Relaxed structures: In6GaBi2

Films of In6GaBi2 were cut with (001), (100) or (110) faces. Each has the bulk's composition, and bare surfaces. Indices refer to the conventional cell of the ordered crystal (C2/m). The in-plane lattice was held at the bulk's, and all atoms relaxed.

In6GaBi2 (C2/m), relaxed in PBEsol:
{"group": "C2/m", "cell": {"a": 11.06, "b": 5.44, "c": 9.587, "beta": 124.67}, "sites": [["Bi", "4i", 0.1487, 0.5, 0.2452], ["Ga", "2a", 0, 0, 0], ["In", "4i", 0.0041, 0, 0.6721], ["In", "4i", 0.1679, 0.5, 0.5858], ["In", "4i", 0.1886, 0.5, 0.9253]]}

The (001) surface of In6GaBi2 (C2/m), 7.9 Å film, relaxed in r2SCAN:
9
Lattice="6.2332 -0.1144 0 -2.4069 5.0362 0 0 0 19.1684" pbc="T T F"
In 3.615 1.728 6.939
In 0.472 3.319 6.939
Bi 0.13 0.062 7.385
In 2.059 0.984 9.584
Ga -1.073 2.58 9.584
In 2.028 4.062 9.584
Bi 0.13 0.062 11.783
In 3.615 1.728 12.229
In 0.472 3.319 12.229

The (001) surface of In6GaBi2 (C2/m), 7.9 Å film, relaxed in PBEsol:
9
Lattice="6.1619 -0.07 0 -2.3458 4.9085 0 0 0 19.1684" pbc="T T F"
In 3.53 1.687 6.955
In 0.545 3.275 6.956
Bi 0.129 0.062 7.359
In 2.008 0.96 9.584
Ga -1.044 2.516 9.584
In 2.067 4.003 9.585
Bi 0.13 0.062 11.809
In 3.53 1.687 12.212
In 0.545 3.275 12.213

The (100) surface of In6GaBi2 (C2/m), 9.2 Å film, relaxed in r2SCAN:
18
Lattice="9.6061 0 0 0 5.5818 0 0 0 20.9972" pbc="T T F"
In 8.975 0 6.686
Bi 5.529 0 7.176
In 2.443 0 7.336
In 7.499 2.791 7.391
Ga 4.225 2.791 7.953
In 1.077 2.791 8.077
In 8.852 0 9.703
In 5.617 0 10.152
Bi 2.263 0 10.473
Bi 7.435 2.791 10.524
In 4.081 2.791 10.845
In 0.846 2.791 11.294
In 8.621 0 12.92
Ga 5.473 0 13.044
In 2.199 0 13.607
In 7.255 2.791 13.661
Bi 4.169 2.791 13.821
In 0.723 2.791 14.311

The (100) surface of In6GaBi2 (C2/m), 9.2 Å film, relaxed in PBEsol:
18
Lattice="9.5841 0 0 0 5.4403 0 0 0 20.9972" pbc="T T F"
In 8.892 0 6.603
Bi 5.537 0 7.08
In 2.392 0 7.335
In 7.336 2.72 7.441
Ga 4.122 2.72 8.07
In 0.916 2.72 8.201
In 8.902 0 9.643
In 5.658 0 10.035
Bi 2.391 0 10.441
Bi 7.285 2.72 10.556
In 4.017 2.72 10.962
In 0.774 2.72 11.354
In 8.759 0 12.796
Ga 5.554 0 12.928
In 2.34 0 13.556
In 7.284 2.72 13.662
Bi 4.139 2.72 13.917
In 0.784 2.72 14.394

The (110) surface of In6GaBi2 (C2/m), 9.3 Å film, relaxed in r2SCAN:
18
Lattice="6.2327 -0.0438 0 -1.3489 8.3164 0 0 0 20.8864" pbc="T T F"
In 2.985 4.861 6.451
In 1.802 2.12 7.004
Bi 4.124 7.757 7
In 0.917 7.25 7.432
In 5.181 3.043 7.768
Ga 3.811 0.875 9.026
Bi 1.276 4.694 9.28
In 4.27 5.783 9.357
In 0.916 1.158 9.913
In 4.566 3.057 10.973
In -0.136 6.748 11.529
Bi 2.857 7.838 11.607
Ga 1.672 3.34 11.861
In 0.302 1.172 13.119
In 3.216 5.282 13.455
In 3.68 2.095 13.882
Bi 0.009 4.775 13.887
In 1.148 7.67 14.436

The (110) surface of In6GaBi2 (C2/m), 9.3 Å film, relaxed in PBEsol:
18
Lattice="6.1619 0.0014 0 -1.2739 8.2429 0 0 0 20.8864" pbc="T T F"
In 2.835 5.009 6.499
In 1.755 2.17 6.951
Bi 4.101 7.964 7.007
In 4.997 3.101 7.631
In 0.889 7.245 7.574
Ga 3.658 1.02 9.102
Bi 1.174 4.566 9.282
In 4.167 5.882 9.333
In 0.791 1.07 9.9
In 4.66 3.152 10.987
In 0.009 6.584 11.553
Bi 3.003 7.899 11.604
Ga 1.792 3.203 11.784
In 0.454 1.121 13.256
In 3.288 5.22 13.313
In 3.696 2.053 13.936
Bi 0.076 4.502 13.88
In 1.342 7.456 14.388
